Relaxed structures: SnZnSeTe

In SnZnSeTe, every Zn atom was replaced by Mg or Cd. Each began in the structure of SnZnSeTe, and the atoms and the lattice relaxed within its symmetry.

SnZnSeTe (P63mc), relaxed in rev-vdW-DF2 (VASP):
{"group": "P6_3mc", "cell": {"a": 4.093, "c": 16.674}, "sites": [["Se", "2b", "1/3", "2/3", 0.8879], ["Sn", "2b", "1/3", "2/3", 0.1813], ["Te", "2b", "1/3", "2/3", 0.5798], ["Zn", "2b", "1/3", "2/3", 0.351]]}

SnZnSeTe (P63mc), relaxed in LDA (GPAW):
{"group": "P6_3mc", "cell": {"a": 3.993, "c": 16.075}, "sites": [["Se", "2b", "1/3", "2/3", 0.8892], ["Sn", "2b", "1/3", "2/3", 0.1821], ["Te", "2b", "1/3", "2/3", 0.5783], ["Zn", "2b", "1/3", "2/3", 0.3504]]}

SnMgSeTe (P63mc), relaxed in rev-vdW-DF2 (VASP):
{"group": "P6_3mc", "cell": {"a": 4.234, "c": 16.2}, "sites": [["Mg", "2b", "1/3", "2/3", 0.3958], ["Se", "2b", "1/3", "2/3", 0.8474], ["Sn", "2b", "1/3", "2/3", 0.1812], ["Te", "2b", "1/3", "2/3", 0.5757]]}

SnMgSeTe (P63mc), relaxed in LDA (GPAW):
{"group": "P6_3mc", "cell": {"a": 4.154, "c": 15.752}, "sites": [["Mg", "2b", "1/3", "2/3", 0.3958], ["Se", "2b", "1/3", "2/3", 0.8441], ["Sn", "2b", "1/3", "2/3", 0.1833], ["Te", "2b", "1/3", "2/3", 0.5767]]}

SnCdSeTe (P63mc), relaxed in rev-vdW-DF2 (VASP):
{"group": "P6_3mc", "cell": {"a": 4.28, "c": 16.887}, "sites": [["Cd", "2b", "1/3", "2/3", 0.3492], ["Se", "2b", "1/3", "2/3", 0.8985], ["Sn", "2b", "1/3", "2/3", 0.1737], ["Te", "2b", "1/3", "2/3", 0.5787]]}

SnCdSeTe (P63mc), relaxed in LDA (GPAW):
{"group": "P6_3mc", "cell": {"a": 4.166, "c": 16.293}, "sites": [["Cd", "2b", "1/3", "2/3", 0.348], ["Se", "2b", "1/3", "2/3", 0.9006], ["Sn", "2b", "1/3", "2/3", 0.1743], ["Te", "2b", "1/3", "2/3", 0.577]]}

SnCdSeTe (P63mc), held on the lattice of SnZnSeTe, relaxed in r2SCAN+rVV10 (VASP):
{"group": "P6_3mc", "cell": {"a": 4.064, "c": 16.658}, "sites": [["Cd", "2b", "1/3", "2/3", 0.3441], ["Se", "2b", "1/3", "2/3", 0.9064], ["Sn", "2b", "1/3", "2/3", 0.1741], ["Te", "2b", "1/3", "2/3", 0.5754]]}

SnCdSeTe (P63mc), held on the lattice of SnZnSeTe, relaxed in rev-vdW-DF2 (VASP):
{"group": "P6_3mc", "cell": {"a": 4.093, "c": 16.674}, "sites": [["Cd", "2b", "1/3", "2/3", 0.3446], ["Se", "2b", "1/3", "2/3", 0.9079], ["Sn", "2b", "1/3", "2/3", 0.1737], ["Te", "2b", "1/3", "2/3", 0.5738]]}

SnCdSeTe (P63mc), held on the lattice of SnZnSeTe, relaxed in LDA (GPAW):
{"group": "P6_3mc", "cell": {"a": 3.993, "c": 16.078}, "sites": [["Cd", "2b", "1/3", "2/3", 0.3439], ["Se", "2b", "1/3", "2/3", 0.9098], ["Sn", "2b", "1/3", "2/3", 0.1741], ["Te", "2b", "1/3", "2/3", 0.5721]]}
